Relaxed structures: CeLaSb2Te2

A uniaxial stress strained CeLaSb2Te2 along [100]. Positive strain is tensile. The atoms and the rest of the lattice relaxed, so that the only stress is the imposed one.

CeLaSb2Te2 (P4mm), -0.5% uniaxial strain along [100], spin-polarized, relaxed in PBEsol (VASP):
{"group": "Pmm2", "cell": {"a": 4.318, "b": 4.349, "c": 9.261}, "sites": [["Ce", "1d", 0.5, 0.5, 0.7249], ["La", "1a", 0, 0, 0.2744], ["Sb", "1b", 0, 0.5, 0.9943], ["Sb", "1c", 0.5, 0, 0.9937], ["Te", "1a", 0, 0, 0.6365], ["Te", "1d", 0.5, 0.5, 0.3761]]}

CeLaSb2Te2 (P4mm), -1% uniaxial strain along [100], spin-polarized, relaxed in PBEsol (VASP):
{"group": "Pmm2", "cell": {"a": 4.296, "b": 4.359, "c": 9.27}, "sites": [["Ce", "1d", 0.5, 0.5, 0.725], ["La", "1a", 0, 0, 0.2742], ["Sb", "1b", 0, 0.5, 0.9946], ["Sb", "1c", 0.5, 0, 0.9934], ["Te", "1a", 0, 0, 0.6363], ["Te", "1d", 0.5, 0.5, 0.3764]]}

CeLaSb2Te2 (P4mm), -1.5% uniaxial strain along [100], spin-polarized, relaxed in PBEsol (VASP):
{"group": "Pmm2", "cell": {"a": 4.274, "b": 4.37, "c": 9.279}, "sites": [["Ce", "1d", 0.5, 0.5, 0.7251], ["La", "1a", 0, 0, 0.2741], ["Sb", "1b", 0, 0.5, 0.9949], ["Sb", "1c", 0.5, 0, 0.9931], ["Te", "1a", 0, 0, 0.6362], ["Te", "1d", 0.5, 0.5, 0.3767]]}

CeLaSb2Te2 (P4mm), -1.5% uniaxial strain along [100], other dimensions held, spin-polarized, relaxed in PBEsol (VASP):
{"group": "Pmm2", "cell": {"a": 4.274, "b": 4.339, "c": 9.252}, "sites": [["Ce", "1d", 0.5, 0.5, 0.7252], ["La", "1a", 0, 0, 0.274], ["Sb", "1b", 0, 0.5, 0.9946], ["Sb", "1c", 0.5, 0, 0.9933], ["Te", "1a", 0, 0, 0.636], ["Te", "1d", 0.5, 0.5, 0.3768]]}
